Orthorhombic Pt2PbSn from first principles

This crystal was built from Pt2GeSn (P21/m) by rearranging the Ge and Sn atoms into a pattern of space group Fdd2, then replacing Ge by Pb.

Method
Structure relaxed by PBEsol in a DFT program. Relaxed separately: the hybrid HSE06 and the machine-learned potential MACE-MPA-0.

Computing times, on virtual CPUs of a shared AMD EPYC server
Method | k-points | One run
PBEsol | 5×5×5 | 2.5 min on 1 CPU
r2SCAN | 5×5×5 | 74 s on 2 CPUs
HSE06 | 5×5×5 | 2.3 min on 12 CPUs
MACE-MPA-0 | n/a | under 1 s on 1 CPU
One run is the wall time to compute the 16-atom cell from scratch, at fixed geometry with those k-points, plus any analysis of its bands, orbitals and charges, which differs between methods.

HSE06 tends to make a metal's bands too wide and its moments too large, so a GGA is often nearer to measurement. The density of states is a broadened average over interpolated bands, and can be 20% or more from the value at the Fermi level itself.

Structure
The crystal is orthorhombic (Fdd2). Its primitive cell in extended XYZ format, in Å:
16
Lattice="-4.2154 5.4559 -0.018 -4.2154 -5.4559 -0.018 -4.2466 0 7.2698" pbc="T T T"
Pb -5.274 1.303 0.6
Pb -7.408 4.031 6.661
Pb -7.398 1.425 4.235
Pb -5.285 -1.303 3.026
Sn -5.269 -4.03 0.596
Sn -7.403 -1.302 6.666
Sn -7.392 -4.154 4.231
Sn -5.28 4.03 3.031
Pt -7.525 0 1.804
Pt -3.015 0 1.823
Pt -9.515 -0.02 5.36
Pt -5.3 0.02 5.536
Pt -9.353 -2.728 5.44
Pt -5.433 -2.728 5.456
Pt -3.176 -2.708 1.743
Pt -7.392 -2.747 1.883

Stability
At 0 K, PBEsol finds no imaginary vibration at the zone centre.

Properties
Property | Method and value
Formation energy (eV/atom) | PBEsol gives −0.404, HSE06 gives −0.536, MACE-MPA-0 gives −0.425
Volume per atom (Å³) | PBEsol gives 20.95, HSE06 gives 21.08, MACE-MPA-0 gives 21.92
Bulk modulus (GPa) | PBEsol gives 128, MACE-MPA-0 gives 101
Density of states within 0.4 eV of E_F (states/eV per atom) | PBEsol gives 0.42, HSE06 gives 0.35

It has no band gap in PBEsol. It has none in HSE06 either.